Relaxed structures: Cd4Al6O12Te

In Cd4Al6O12Te, one Al atom in 12 was replaced by Si, Hg or Pb. All runs used one cell of 46 atoms, in which the atoms and the lattice relaxed.

Cd4Al6O12Te (I-43m), relaxed in r2SCAN:
{"group": "I-43m", "cell": {"a": 8.977}, "sites": [["Al", "12d", 0, 0.25, 0.5], ["Cd", "8c", 0.1799, 0.1799, 0.8201], ["O", "24g", 0.0793, 0.3564, 0.3564], ["Te", "2a", 0, 0, 0]]}

Cd4Al6O12Te (I-43m), relaxed in PBEsol:
{"group": "I-43m", "cell": {"a": 8.968}, "sites": [["Al", "12d", 0, 0.25, 0.5], ["Cd", "8c", 0.1782, 0.1782, 0.8218], ["O", "24g", 0.0818, 0.3571, 0.3571], ["Te", "2a", 0, 0, 0]]}

Si substituting for Al in Cd4Al6O12Te (I-43m), 1 in 12, spin-polarized, relaxed in r2SCAN:
{"group": "P-4", "cell": {"a": 8.99, "c": 8.994}, "sites": [["Al", "1a", 0, 0, 0], ["Al", "1b", 0, 0, 0.5], ["Al", "1c", 0.5, 0.5, 0], ["Al", "4h", 0.0013, 0.748, 0.7476], ["Al", "4h", 0.2537, 0.4961, 0.7477], ["Cd", "4h", 0.1729, 0.3191, 0.4259], ["Cd", "4h", 0.1803, 0.6851, 0.0628], ["O", "4h", 0.073, 0.1482, 0.8952], ["O", "4h", 0.0778, 0.8551, 0.6041], ["O", "4h", 0.1441, 0.3566, 0.6684], ["O", "4h", 0.1512, 0.6448, 0.8193], ["O", "4h", 0.3593, 0.4196, 0.8914], ["O", "4h", 0.3668, 0.5707, 0.6015], ["Si", "1d", 0.5, 0.5, 0.5], ["Te", "2g", 0, 0.5, 0.2407]]}

Si substituting for Al in Cd4Al6O12Te (I-43m), 1 in 12, spin-polarized, relaxed in PBEsol:
{"group": "P-4", "cell": {"a": 8.977, "c": 8.991}, "sites": [["Al", "1a", 0, 0, 0], ["Al", "1b", 0, 0, 0.5], ["Al", "1c", 0.5, 0.5, 0], ["Al", "4h", 0.0013, 0.7479, 0.7475], ["Al", "4h", 0.2539, 0.4962, 0.7476], ["Cd", "4h", 0.1703, 0.3212, 0.4243], ["Cd", "4h", 0.1788, 0.6837, 0.0642], ["O", "4h", 0.0758, 0.1476, 0.8945], ["O", "4h", 0.0805, 0.8553, 0.6044], ["O", "4h", 0.1437, 0.3573, 0.6658], ["O", "4h", 0.1508, 0.6443, 0.8221], ["O", "4h", 0.3603, 0.417, 0.8904], ["O", "4h", 0.3675, 0.5741, 0.602], ["Si", "1d", 0.5, 0.5, 0.5], ["Te", "2g", 0, 0.5, 0.2394]]}

Hg substituting for Al in Cd4Al6O12Te (I-43m), 1 in 12, spin-polarized, relaxed in r2SCAN:
{"group": "P-4", "cell": {"a": 9.167, "c": 8.72}, "sites": [["Al", "1a", 0, 0, 0], ["Al", "1b", 0, 0, 0.5], ["Al", "1c", 0.5, 0.5, 0], ["Al", "4h", 0.0036, 0.7518, 0.7556], ["Al", "4h", 0.2367, 0.5053, 0.7486], ["Cd", "4h", 0.1681, 0.3158, 0.432], ["Cd", "4h", 0.1906, 0.6841, 0.0859], ["Hg", "1d", 0.5, 0.5, 0.5], ["O", "4h", 0.0778, 0.8584, 0.608], ["O", "4h", 0.082, 0.1403, 0.8943], ["O", "4h", 0.1356, 0.357, 0.6797], ["O", "4h", 0.1418, 0.6464, 0.8405], ["O", "4h", 0.3039, 0.5936, 0.5819], ["O", "4h", 0.3595, 0.4292, 0.8832], ["Te", "2g", 0, 0.5, 0.2497]]}

Hg substituting for Al in Cd4Al6O12Te (I-43m), 1 in 12, spin-polarized, relaxed in PBEsol:
{"group": "P-4", "cell": {"a": 9.148, "c": 8.726}, "sites": [["Al", "1a", 0, 0, 0], ["Al", "1b", 0, 0, 0.5], ["Al", "1c", 0.5, 0.5, 0], ["Al", "4h", 0.004, 0.7517, 0.7553], ["Al", "4h", 0.2376, 0.5045, 0.7483], ["Cd", "4h", 0.167, 0.3178, 0.4304], ["Cd", "4h", 0.1881, 0.6822, 0.0867], ["Hg", "1d", 0.5, 0.5, 0.5], ["O", "4h", 0.0808, 0.8596, 0.6092], ["O", "4h", 0.084, 0.1404, 0.8941], ["O", "4h", 0.1349, 0.3573, 0.6766], ["O", "4h", 0.1418, 0.6454, 0.8423], ["O", "4h", 0.3051, 0.5956, 0.5826], ["O", "4h", 0.3602, 0.4258, 0.8828], ["Te", "2g", 0, 0.5, 0.2501]]}

Pb substituting for Al in Cd4Al6O12Te (I-43m), 1 in 12, spin-polarized, relaxed in r2SCAN:
{"group": "P-4", "cell": {"a": 9.123, "c": 8.946}, "sites": [["Al", "1a", 0, 0, 0], ["Al", "1b", 0, 0, 0.5], ["Al", "1c", 0.5, 0.5, 0], ["Al", "4h", 0.0036, 0.248, 0.757], ["Al", "4h", 0.2349, 0.5072, 0.7609], ["Cd", "4h", 0.1622, 0.3098, 0.4367], ["Cd", "4h", 0.186, 0.6783, 0.0837], ["O", "4h", 0.0698, 0.8537, 0.6066], ["O", "4h", 0.0863, 0.1352, 0.8912], ["O", "4h", 0.1275, 0.6423, 0.847], ["O", "4h", 0.1431, 0.3574, 0.6793], ["O", "4h", 0.3227, 0.6055, 0.6183], ["O", "4h", 0.354, 0.4278, 0.8938], ["Pb", "1d", 0.5, 0.5, 0.5], ["Te", "2g", 0, 0.5, 0.2572]]}

Pb substituting for Al in Cd4Al6O12Te (I-43m), 1 in 12, spin-polarized, relaxed in PBEsol:
{"group": "P-4", "cell": {"a": 9.11, "c": 8.941}, "sites": [["Al", "1a", 0, 0, 0], ["Al", "1b", 0, 0, 0.5], ["Al", "1c", 0.5, 0.5, 0], ["Al", "4h", 0.0035, 0.2481, 0.7564], ["Al", "4h", 0.2354, 0.5062, 0.761], ["Cd", "4h", 0.1612, 0.3118, 0.4343], ["Cd", "4h", 0.1837, 0.6769, 0.0843], ["O", "4h", 0.073, 0.8545, 0.6072], ["O", "4h", 0.0881, 0.1351, 0.8907], ["O", "4h", 0.1271, 0.6412, 0.8483], ["O", "4h", 0.1427, 0.3576, 0.676], ["O", "4h", 0.3257, 0.6072, 0.6203], ["O", "4h", 0.3545, 0.4243, 0.8936], ["Pb", "1d", 0.5, 0.5, 0.5], ["Te", "2g", 0, 0.5, 0.2567]]}
